PdPtIn3Ga (Cmme)

This crystal was modelled from PtIn2 (Fm-3m) by replacing 25% of the In by Ga in an ordered pattern, then making a 1 + 1 superlattice of Pt and Pd (110) planes.

Method
Structure relaxed by r2SCAN in the program VASP. Relaxed separately: PBEsol (VASP) and the machine-learned potential PET-MAD-S 1.6.

Computing times, on virtual CPUs of a shared Intel Xeon server
Method | k-points | One run
r2SCAN (VASP) | 5×5×5 | not given
r2SCAN (GPAW) | 5×5×5 | 14 min on 8 CPUs
PBEsol (VASP) | 5×5×5 | not given
mBEEF (VASP) | 5×5×5 | not given
PET-MAD-S 1.6 | n/a | under 1 s on 1 CPU
One run is the wall time to compute the 12-atom cell from scratch, at fixed geometry with those k-points, plus any analysis of its bands, orbitals and charges, which differs between methods.

The density of states is a broadened average over interpolated bands, and can be 20% or more from the value at the Fermi level itself.

Properties
Formation energy (eV/atom): r2SCAN gives −0.503, PBEsol gives −0.428, PET-MAD-S 1.6 gives −0.505
Volume per atom (Å³): r2SCAN gives 20.89, PBEsol gives 20.53, PET-MAD-S 1.6 gives 20.93
Bulk modulus (GPa): PET-MAD-S 1.6 gives 89
Density of states within 0.4 eV of E_F (states/eV per atom): r2SCAN gives 0.33, PBEsol gives 0.35

It has no band gap in r2SCAN. With 6×6×6 k-points in place of 5×5×5, r2SCAN gives a density of states within 0.4 eV of E_F of 0.37 states/eV per atom.

Stability
At 0 K, PET-MAD-S 1.6 finds no imaginary vibration at the zone centre.

Structure
The crystal is orthorhombic (Cmme). Its primitive cell in fractional coordinates:
a, b, c = 6.297, 6.322, 6.297 Å; α, β, γ = 90°, 90.94°, 90°
In 0.75 0.758 0.25
In 0.75 0.2509 0.75
In 0.25 0.2509 0.25
In 0.25 0.242 0.75
In 0.25 0.7491 0.25
In 0.75 0.7491 0.75
Ga 0.25 0.743 0.75
Ga 0.75 0.257 0.25
Pd 0 0 0
Pd 0.5 0 0.5
Pt 0 0.5 0.5
Pt 0.5 0.5 0